Crystal record: ZrTi2VSi2Ge2 (Pmmm)

This crystal was modelled from ZrTi2VSi4 (Pmm2; itself made from TiSi by substitution) by making a 2 + 2 superlattice of Si and Ge (001) planes (on the ordered crystal's own axes).

We optimised the atoms and lattice with plane-wave PBEsol in Quantum ESPRESSO, keeping the symmetry. We then ran r2SCAN+rVV10 (VASP) on the result. For comparison we relaxed it with the machine-learned potential PET-OMAD-S.

Computing times, on virtual CPUs of a shared server
Method | k-points | One run
PBEsol (Quantum ESPRESSO) | 9×8×2 | 9 min on 16 CPUs
r2SCAN+rVV10 (VASP) | 9×8×2 | not given
PET-OMAD-S | n/a | under 1 s on 1 CPU
One run is the wall time to compute the 16-atom cell from scratch, at fixed geometry with those k-points, plus any analysis of its bands, orbitals and charges, which differs between methods.

A machine-learned potential finds that this structure, once disturbed, distorts and gains at least 174 meV per atom. The density of states is a broadened average over interpolated bands, and can be 20% or more from the value at the Fermi level itself. The k-mesh alone can make changes of about 3% in the density of states, so its trend here is hardly resolved.

{"space_group": "Pmmm (No. 47)", "abc_angstrom": [3.621, 4.44, 15.167], "angles": [90, 90, 90], "sites": [["Ge", "2r", 0, 0.5, 0.1346], ["Si", "2r", 0, 0.5, 0.37], ["Ge", "2s", 0.5, 0, 0.1329], ["Si", "2s", 0.5, 0, 0.3716], ["Ti", "1a", 0, 0, 0], ["Ti", "1c", 0, 0, 0.5], ["Ti", "2t", 0.5, 0.5, 0.2552], ["V", "2q", 0, 0, 0.2564], ["Zr", "1f", 0.5, 0.5, 0], ["Zr", "1h", 0.5, 0.5, 0.5]]}

Formation energy (eV/atom): PBEsol gives −0.484, PET-OMAD-S gives −0.484
Volume per atom (Å³): PBEsol gives 15.24, PET-OMAD-S gives 15.25
Density of states within 0.4 eV of E_F (states/eV per atom): PBEsol gives 0.63, r2SCAN+rVV10 gives 0.55

It has no band gap in PBEsol, and the states at the Fermi level are mainly Ti d and V d.

At 0 K, PET-OMAD-S finds it unstable, with imaginary vibration at the zone centre (down to 48i cm⁻¹).